Relaxed structures: ScTiMn4

One point defect at a time was put into ScTiMn4: Sc vacancy; Ti-on-Sc antisite; Sc-on-Ti antisite. The perfect cell has 24 atoms. Its lattice was held, and the atoms relaxed.

ScTiMn4 (F-43m), spin-polarized, relaxed in r2SCAN (doubtful):
{"group": "F-43m", "cell": {"a": 6.877}, "sites": [["Mn", "16e", 0.1253, 0.1253, 0.6253], ["Sc", "4a", 0, 0, 0], ["Ti", "4c", 0.25, 0.25, 0.25]]}

ScTiMn4 (F-43m), spin-polarized, relaxed in r2SCAN+rVV10 (doubtful):
{"group": "F-43m", "cell": {"a": 6.855}, "sites": [["Mn", "16e", 0.1252, 0.1252, 0.6252], ["Sc", "4a", 0, 0, 0], ["Ti", "4c", 0.25, 0.25, 0.25]]}

A neutral Sc vacancy in ScTiMn4 (F-43m), 24-atom cell, spin-polarized, relaxed in r2SCAN (doubtful):
{"group": "P-43m", "cell": {"a": 6.877}, "sites": [["Mn", "4e", 0.3757, 0.3757, 0.6243], ["Mn", "12i", 0.1275, 0.1275, 0.6172], ["Sc", "3c", 0, 0.5, 0.5], ["Ti", "4e", 0.2478, 0.2478, 0.2478]]}

A neutral Sc vacancy in ScTiMn4 (F-43m), 24-atom cell, spin-polarized, relaxed in PBEsol:
{"group": "P-43m", "cell": {"a": 6.747}, "sites": [["Mn", "4e", 0.3764, 0.3764, 0.6236], ["Mn", "12i", 0.1226, 0.1226, 0.6299], ["Sc", "3c", 0, 0.5, 0.5], ["Ti", "4e", 0.2388, 0.2388, 0.2388]]}

A neutral Sc vacancy in ScTiMn4 (F-43m), 24-atom cell, spin-polarized, relaxed in r2SCAN+rVV10 (doubtful):
{"group": "P-43m", "cell": {"a": 6.855}, "sites": [["Mn", "4e", 0.3755, 0.3755, 0.6245], ["Mn", "12i", 0.1269, 0.1269, 0.618], ["Sc", "3c", 0, 0.5, 0.5], ["Ti", "4e", 0.2474, 0.2474, 0.2474]]}

A neutral Ti-on-Sc antisite in ScTiMn4 (F-43m), 24-atom cell, spin-polarized, relaxed in r2SCAN (doubtful):
{"group": "P-43m", "cell": {"a": 6.877}, "sites": [["Mn", "4e", 0.3744, 0.3744, 0.6256], ["Mn", "12i", 0.1239, 0.1239, 0.6274], ["Sc", "3c", 0, 0.5, 0.5], ["Ti", "1a", 0, 0, 0], ["Ti", "4e", 0.2483, 0.2483, 0.2483]]}

A neutral Ti-on-Sc antisite in ScTiMn4 (F-43m), 24-atom cell, spin-polarized, relaxed in PBEsol:
{"group": "P-43m", "cell": {"a": 6.747}, "sites": [["Mn", "4e", 0.3748, 0.3748, 0.6252], ["Mn", "12i", 0.123, 0.123, 0.6277], ["Sc", "3c", 0, 0.5, 0.5], ["Ti", "1a", 0, 0, 0], ["Ti", "4e", 0.2484, 0.2484, 0.2484]]}

A neutral Ti-on-Sc antisite in ScTiMn4 (F-43m), 24-atom cell, spin-polarized, relaxed in r2SCAN+rVV10 (doubtful):
{"group": "P-43m", "cell": {"a": 6.855}, "sites": [["Mn", "4e", 0.3744, 0.3744, 0.6256], ["Mn", "12i", 0.1239, 0.1239, 0.6274], ["Sc", "3c", 0, 0.5, 0.5], ["Ti", "1a", 0, 0, 0], ["Ti", "4e", 0.2483, 0.2483, 0.2483]]}

A neutral Sc-on-Ti antisite in ScTiMn4 (F-43m), 24-atom cell, spin-polarized, relaxed in r2SCAN (doubtful):
{"group": "P-43m", "cell": {"a": 6.877}, "sites": [["Mn", "4e", 0.3759, 0.3759, 0.3759], ["Mn", "12i", 0.1264, 0.1264, 0.3775], ["Sc", "1a", 0, 0, 0], ["Sc", "4e", 0.2508, 0.2508, 0.7492], ["Ti", "3c", 0, 0.5, 0.5]]}

A neutral Sc-on-Ti antisite in ScTiMn4 (F-43m), 24-atom cell, spin-polarized, relaxed in PBEsol:
{"group": "P-43m", "cell": {"a": 6.747}, "sites": [["Mn", "4e", 0.3753, 0.3753, 0.3753], ["Mn", "12i", 0.1274, 0.1274, 0.3784], ["Sc", "1a", 0, 0, 0], ["Sc", "4e", 0.2503, 0.2503, 0.7497], ["Ti", "3c", 0, 0.5, 0.5]]}

A neutral Sc-on-Ti antisite in ScTiMn4 (F-43m), 24-atom cell, spin-polarized, relaxed in r2SCAN+rVV10 (doubtful):
{"group": "P-43m", "cell": {"a": 6.855}, "sites": [["Mn", "4e", 0.3758, 0.3758, 0.3758], ["Mn", "12i", 0.1264, 0.1264, 0.3776], ["Sc", "1a", 0, 0, 0], ["Sc", "4e", 0.2508, 0.2508, 0.7492], ["Ti", "3c", 0, 0.5, 0.5]]}
